Relaxed structures: HfZr2Zn3

Films of HfZr2Zn3 were cut with (110) or (101) faces. Each has the bulk's composition, and bare surfaces. Indices refer to the conventional cell of the ordered crystal (P4/mmm). On the cubic axes of the simpler crystal in which Zr and Hf aren't told apart, (110) is of the type {110} and (101) is of the type {310}. The in-plane lattice was held at the bulk's, and all atoms relaxed.

HfZr2Zn3 (P4/mmm), relaxed in r2SCAN+rVV10:
{"group": "P4/mmm", "cell": {"a": 3.294, "c": 9.906}, "sites": [["Hf", "1a", 0, 0, 0], ["Zn", "1d", 0.5, 0.5, 0.5], ["Zn", "2h", 0.5, 0.5, 0.1613], ["Zr", "2g", 0, 0, 0.332]]}

The (110) surface of HfZr2Zn3 (P4/mmm), 11.6 Å film, relaxed in r2SCAN:
30
Lattice="9.9411 0 0 0 4.6744 0 0 0 22.2699" pbc="T T F"
Zn 1.594 0 6.442
Zn 4.971 0 6.448
Zn 8.347 0 6.442
Zr 3.289 2.337 6.433
Zr 6.652 2.337 6.433
Hf 0 2.337 6.489
Hf 0 0 8.79
Zr 3.3 0 8.791
Zr 6.641 0 8.791
Zn 1.623 2.337 8.797
Zn 4.971 2.337 8.765
Zn 8.318 2.337 8.797
Zn 1.607 0 11.135
Zn 4.971 0 11.135
Zn 8.334 0 11.135
Hf 0 2.337 11.135
Zr 3.311 2.337 11.135
Zr 6.63 2.337 11.135
Hf 0 0 13.48
Zr 3.3 0 13.479
Zr 6.641 0 13.479
Zn 1.623 2.337 13.473
Zn 4.971 2.337 13.504
Zn 8.318 2.337 13.473
Zn 1.594 0 15.828
Zn 4.971 0 15.822
Zn 8.347 0 15.828
Hf 0 2.337 15.781
Zr 3.289 2.337 15.837
Zr 6.652 2.337 15.837

The (110) surface of HfZr2Zn3 (P4/mmm), 11.6 Å film, relaxed in PBEsol:
30
Lattice="9.8594 0 0 0 4.635 0 0 0 22.2699" pbc="T T F"
Zn 1.59 0 6.442
Zn 8.269 0 6.442
Zn 4.93 0 6.47
Hf 0 2.317 6.539
Zr 3.255 2.317 6.51
Zr 6.604 2.317 6.51
Hf 0 0 8.795
Zr 3.27 0 8.809
Zr 6.589 0 8.809
Zn 1.611 2.317 8.829
Zn 4.93 2.317 8.802
Zn 8.249 2.317 8.829
Zn 1.594 0 11.135
Zn 4.93 0 11.135
Zn 8.265 0 11.135
Hf 0 2.317 11.135
Zr 3.283 2.317 11.135
Zr 6.577 2.317 11.135
Zn 1.611 2.317 13.441
Zn 8.249 2.317 13.441
Hf 0 0 13.475
Zr 3.27 0 13.461
Zr 6.589 0 13.461
Zn 4.93 2.317 13.468
Hf 0 2.317 15.731
Zn 1.59 0 15.828
Zn 4.93 0 15.8
Zn 8.269 0 15.828
Zr 3.255 2.317 15.76
Zr 6.604 2.317 15.76

The (110) surface of HfZr2Zn3 (P4/mmm), 11.6 Å film, relaxed in r2SCAN+rVV10:
30
Lattice="9.9061 0 0 0 4.6578 0 0 0 22.2699" pbc="T T F"
Zr 3.278 2.329 6.438
Zr 6.628 2.329 6.438
Zn 1.588 0 6.463
Zn 4.953 0 6.466
Zn 8.318 0 6.463
Hf 0 2.329 6.496
Hf 0 0 8.801
Zr 3.288 0 8.801
Zr 6.618 0 8.801
Zn 1.617 2.329 8.8
Zn 4.953 2.329 8.769
Zn 8.289 2.329 8.8
Zn 1.602 0 11.135
Zn 4.953 0 11.135
Zn 8.304 0 11.135
Hf 0 2.329 11.135
Zr 3.299 2.329 11.135
Zr 6.607 2.329 11.135
Hf 0 0 13.469
Zr 3.288 0 13.469
Zr 6.618 0 13.469
Zn 1.617 2.329 13.469
Zn 4.953 2.329 13.501
Zn 8.289 2.329 13.469
Zn 1.588 0 15.807
Zn 4.953 0 15.803
Zn 8.318 0 15.807
Hf 0 2.329 15.774
Zr 3.278 2.329 15.832
Zr 6.628 2.329 15.832

The (101) surface of HfZr2Zn3 (P4/mmm), 12.4 Å film, relaxed in r2SCAN:
24
Lattice="10.4762 0 0 0 3.3053 0 0 0 24.4324" pbc="T T F"
Zn 1.038 1.653 6.387
Zr 6.393 0 6.741
Zn 4.125 1.653 7.143
Hf 9.549 0 7.641
Zr 2.145 0 8.359
Zn 7.433 1.653 8.731
Zr 5.168 0 9.514
Zn 0.138 1.653 9.661
Zn 3.027 1.653 10.545
Hf 8.489 0 10.729
Zn 6.355 1.653 11.55
Zr 1.061 0 11.804
Zr 4.203 0 12.629
Zn 9.386 1.653 12.883
Hf 7.251 0 13.703
Zn 2.238 1.653 13.888
Zn 5.126 1.653 14.772
Zr 0.096 0 14.919
Zn 8.308 1.653 15.702
Zr 3.119 0 16.074
Hf 6.191 0 16.791
Zn 1.139 1.653 17.29
Zr 9.347 0 17.691
Zn 4.226 1.653 18.046

The (101) surface of HfZr2Zn3 (P4/mmm), 12.4 Å film, relaxed in PBEsol:
24
Lattice="10.3898 0 0 0 3.2774 0 0 0 24.4324" pbc="T T F"
Zn 1.009 1.639 6.402
Zr 6.424 0 6.817
Zn 4.104 1.639 7.175
Hf 9.469 0 7.7
Zr 2.112 0 8.364
Zn 7.371 1.639 8.825
Zr 5.11 0 9.509
Zn 0.162 1.639 9.701
Zn 2.984 1.639 10.533
Hf 8.45 0 10.775
Zn 6.288 1.639 11.507
Zr 1.064 0 11.83
Zr 4.157 0 12.602
Zn 9.322 1.639 12.926
Hf 7.16 0 13.657
Zn 2.236 1.639 13.899
Zn 5.059 1.639 14.731
Zr 0.11 0 14.923
Zn 8.239 1.639 15.608
Zr 3.109 0 16.068
Hf 6.142 0 16.733
Zn 1.117 1.639 17.258
Zr 9.187 0 17.615
Zn 4.211 1.639 18.03

The (101) surface of HfZr2Zn3 (P4/mmm), 12.4 Å film, relaxed in r2SCAN+rVV10:
24
Lattice="10.4393 0 0 0 3.2936 0 0 0 24.4324" pbc="T T F"
Zn 1.043 1.647 6.396
Zr 6.384 0 6.749
Zn 4.113 1.647 7.158
Hf 9.516 0 7.65
Zr 2.137 0 8.373
Zn 7.409 1.647 8.746
Zr 5.151 0 9.52
Zn 0.135 1.647 9.668
Zn 3.018 1.647 10.551
Hf 8.461 0 10.736
Zn 6.331 1.647 11.549
Zr 1.057 0 11.804
Zr 4.189 0 12.628
Zn 9.353 1.647 12.883
Hf 7.224 0 13.697
Zn 2.228 1.647 13.881
Zn 5.111 1.647 14.764
Zr 0.095 0 14.913
Zn 8.276 1.647 15.687
Zr 3.108 0 16.059
Hf 6.169 0 16.782
Zn 1.133 1.647 17.274
Zr 9.301 0 17.684
Zn 4.202 1.647 18.036
